Relaxed structures: TiSiO4

Films of TiSiO4 with (010) faces were cut to different thicknesses. Each has the bulk's composition, and bare surfaces. Indices refer to the conventional cell of the ordered crystal (Cmmm). The in-plane lattice was held at the bulk's, and all atoms relaxed.

The (010) surface of TiSiO4 (Cmmm), 15.6 Å film, relaxed in LDA (Quantum ESPRESSO):
30
Lattice="2.7641 0 0 0 6.1888 0 0 0 27.7788" pbc="T T F"
O 1.382 0 6.451
Si 0 0 7.424
O 0 1.845 7.516
O 0 4.343 7.516
Ti 1.382 3.094 7.813
O 1.382 0 8.768
O 1.382 3.094 9.64
Ti 1.382 0 10.673
O 0 1.324 10.756
Si 0 3.094 10.836
O 0 4.865 10.756
O 1.382 3.094 11.921
O 1.382 0 12.735
Si 0 0 13.889
O 0 1.803 13.889
Ti 1.382 3.094 13.889
O 0 4.385 13.889
O 1.382 0 15.044
O 1.382 3.094 15.858
Si 0 3.094 16.943
O 0 1.324 17.023
O 0 4.865 17.023
Ti 1.382 0 17.106
O 1.382 3.094 18.138
O 1.382 0 19.011
Ti 1.382 3.094 19.966
O 0 1.845 20.263
O 0 4.343 20.263
Si 0 0 20.355
O 1.382 0 21.328
